Relaxed structures: GaAlSb2

In GaAlSb2, every Ga atom was replaced by B or In. Each began in the structure of GaAlSb2, and the atoms and the lattice relaxed within its symmetry.

BAlSb2 (P3m1), relaxed in PBEsol:
{"group": "P3m1", "cell": {"a": 4.0, "c": 20.09}, "sites": [["Al", "1a", 0, 0, 0.4983], ["Al", "1b", "1/3", "2/3", 0.3122], ["Al", "1c", "2/3", "1/3", 0.6843], ["B", "1a", 0, 0, 0.9991], ["B", "1b", "1/3", "2/3", 0.8525], ["B", "1c", "2/3", "1/3", 0.1453], ["Sb", "1a", 0, 0, 0.3674], ["Sb", "1a", 0, 0, 0.8863], ["Sb", "1b", "1/3", "2/3", 0.1795], ["Sb", "1b", "1/3", "2/3", 0.7391], ["Sb", "1c", "2/3", "1/3", 0.0326], ["Sb", "1c", "2/3", "1/3", 0.5534]]}

InAlSb2 (P3m1), relaxed in PBEsol:
{"group": "P3m1", "cell": {"a": 4.48, "c": 21.951}, "sites": [["Al", "1a", 0, 0, 0.5001], ["Al", "1b", "1/3", "2/3", 0.341], ["Al", "1c", "2/3", "1/3", 0.6596], ["In", "1a", 0, 0, 0.9996], ["In", "1b", "1/3", "2/3", 0.8253], ["In", "1c", "2/3", "1/3", 0.1737], ["Sb", "1a", 0, 0, 0.3785], ["Sb", "1a", 0, 0, 0.8717], ["Sb", "1b", "1/3", "2/3", 0.22], ["Sb", "1b", "1/3", "2/3", 0.6968], ["Sb", "1c", "2/3", "1/3", 0.0459], ["Sb", "1c", "2/3", "1/3", 0.5378]]}

InAlSb2 (P3m1), held on the lattice of GaAlSb2, relaxed in PBEsol:
{"group": "P3m1", "cell": {"a": 4.34, "c": 21.22}, "sites": [["Al", "1a", 0, 0, 0.5007], ["Al", "1b", "1/3", "2/3", 0.3423], ["Al", "1c", "2/3", "1/3", 0.6596], ["In", "1a", 0, 0, 0.9991], ["In", "1b", "1/3", "2/3", 0.8241], ["In", "1c", "2/3", "1/3", 0.1738], ["Sb", "1a", 0, 0, 0.3786], ["Sb", "1a", 0, 0, 0.8713], ["Sb", "1b", "1/3", "2/3", 0.221], ["Sb", "1b", "1/3", "2/3", 0.6956], ["Sb", "1c", "2/3", "1/3", 0.0461], ["Sb", "1c", "2/3", "1/3", 0.5375]]}
